Relaxed structures: SrMg2AuGa

One point defect at a time was put into SrMg2AuGa: Ga vacancy; Mg-on-Ga antisite; Au-on-Ga antisite. The perfect cell has 25 atoms. Its lattice was held, and the atoms relaxed.

SrMg2AuGa (I4mm), relaxed in PBEsol:
{"group": "I4mm", "cell": {"a": 4.432, "c": 11.926}, "sites": [["Au", "2a", 0, 0, 0.3899], ["Ga", "2a", 0, 0, 0.6054], ["Mg", "4b", 0, 0.5, 0.2518], ["Sr", "2a", 0, 0, 0.0009]]}

SrMg2AuGa (I4mm), relaxed in r2SCAN+D4:
{"group": "I4mm", "cell": {"a": 4.479, "c": 11.798}, "sites": [["Au", "2a", 0, 0, 0.3886], ["Ga", "2a", 0, 0, 0.6075], ["Mg", "4b", 0, 0.5, 0.251], ["Sr", "2a", 0, 0, 0.0017]]}

A neutral Ga vacancy in SrMg2AuGa (I4mm), 25-atom cell, relaxed in r2SCAN:
{"group": "I4", "cell": {"a": 10.058, "c": 11.811}, "sites": [["Au", "2a", 0, 0, 0.5787], ["Au", "8c", 0.1006, 0.6996, 0.0892], ["Ga", "8c", 0.1092, 0.6983, 0.308], ["Mg", "4b", 0, 0.5, 0.4493], ["Mg", "8c", 0.0975, 0.205, 0.4476], ["Mg", "8c", 0.1001, 0.2005, 0.9577], ["Sr", "2a", 0, 0, 0.2034], ["Sr", "8c", 0.0971, 0.7001, 0.7009]]}

A neutral Ga vacancy in SrMg2AuGa (I4mm), 25-atom cell, relaxed in PBEsol:
{"group": "I4", "cell": {"a": 9.911, "c": 11.926}, "sites": [["Au", "2a", 0, 0, 0.584], ["Au", "8c", 0.1005, 0.6995, 0.0905], ["Ga", "8c", 0.1072, 0.6989, 0.306], ["Mg", "4b", 0, 0.5, 0.45], ["Mg", "8c", 0.0978, 0.2035, 0.4486], ["Mg", "8c", 0.1001, 0.2005, 0.9565], ["Sr", "2a", 0, 0, 0.202], ["Sr", "8c", 0.0969, 0.701, 0.7004]]}

A neutral Mg-on-Ga antisite in SrMg2AuGa (I4mm), 25-atom cell, relaxed in r2SCAN:
{"group": "I4", "cell": {"a": 10.058, "c": 11.811}, "sites": [["Au", "2a", 0, 0, 0.575], ["Au", "8c", 0.1014, 0.698, 0.09], ["Ga", "8c", 0.1102, 0.6989, 0.3081], ["Mg", "2a", 0, 0, 0.7947], ["Mg", "4b", 0, 0.5, 0.4496], ["Mg", "8c", 0.0969, 0.2049, 0.449], ["Mg", "8c", 0.1016, 0.2036, 0.9599], ["Sr", "2a", 0, 0, 0.2047], ["Sr", "8c", 0.1011, 0.6906, 0.6995]]}

A neutral Mg-on-Ga antisite in SrMg2AuGa (I4mm), 25-atom cell, relaxed in PBEsol:
{"group": "I4", "cell": {"a": 9.911, "c": 11.926}, "sites": [["Au", "2a", 0, 0, 0.578], ["Au", "8c", 0.1022, 0.6973, 0.0916], ["Ga", "8c", 0.1104, 0.699, 0.3064], ["Mg", "2a", 0, 0, 0.7958], ["Mg", "4b", 0, 0.5, 0.4494], ["Mg", "8c", 0.0965, 0.2045, 0.4486], ["Mg", "8c", 0.1014, 0.2037, 0.9605], ["Sr", "2a", 0, 0, 0.204], ["Sr", "8c", 0.1009, 0.6909, 0.6986]]}

A neutral Mg-on-Ga antisite in SrMg2AuGa (I4mm), 25-atom cell, relaxed in r2SCAN+D4:
{"group": "I4", "cell": {"a": 10.015, "c": 11.798}, "sites": [["Au", "2a", 0, 0, 0.5755], ["Au", "8c", 0.1015, 0.698, 0.0901], ["Ga", "8c", 0.1104, 0.699, 0.3081], ["Mg", "2a", 0, 0, 0.795], ["Mg", "4b", 0, 0.5, 0.4494], ["Mg", "8c", 0.0967, 0.2049, 0.4488], ["Mg", "8c", 0.1015, 0.2035, 0.9599], ["Sr", "2a", 0, 0, 0.2047], ["Sr", "8c", 0.101, 0.6907, 0.6994]]}

A neutral Au-on-Ga antisite in SrMg2AuGa (I4mm), 25-atom cell, relaxed in r2SCAN:
{"group": "I4", "cell": {"a": 10.058, "c": 11.811}, "sites": [["Au", "2a", 0, 0, 0.5812], ["Au", "2a", 0, 0, 0.8182], ["Au", "8c", 0.1005, 0.6987, 0.0887], ["Ga", "8c", 0.1054, 0.6989, 0.3072], ["Mg", "4b", 0, 0.5, 0.4498], ["Mg", "8c", 0.0982, 0.2028, 0.4479], ["Mg", "8c", 0.1001, 0.1998, 0.9545], ["Sr", "2a", 0, 0, 0.2028], ["Sr", "8c", 0.0984, 0.702, 0.7011]]}

A neutral Au-on-Ga antisite in SrMg2AuGa (I4mm), 25-atom cell, relaxed in PBEsol:
{"group": "I4", "cell": {"a": 9.911, "c": 11.926}, "sites": [["Au", "2a", 0, 0, 0.5842], ["Au", "2a", 0, 0, 0.8164], ["Au", "8c", 0.1005, 0.6985, 0.0902], ["Ga", "8c", 0.1031, 0.6992, 0.3052], ["Mg", "4b", 0, 0.5, 0.4507], ["Mg", "8c", 0.0989, 0.2018, 0.4488], ["Mg", "8c", 0.1, 0.1999, 0.9542], ["Sr", "2a", 0, 0, 0.201], ["Sr", "8c", 0.0982, 0.7033, 0.7007]]}

A neutral Au-on-Ga antisite in SrMg2AuGa (I4mm), 25-atom cell, relaxed in r2SCAN+D4:
{"group": "I4", "cell": {"a": 10.015, "c": 11.798}, "sites": [["Au", "2a", 0, 0, 0.5814], ["Au", "2a", 0, 0, 0.8182], ["Au", "8c", 0.1005, 0.6985, 0.0889], ["Ga", "8c", 0.1054, 0.6991, 0.3072], ["Mg", "4b", 0, 0.5, 0.4495], ["Mg", "8c", 0.0981, 0.2028, 0.4478], ["Mg", "8c", 0.1002, 0.1999, 0.9545], ["Sr", "2a", 0, 0, 0.2026], ["Sr", "8c", 0.0984, 0.702, 0.7011]]}
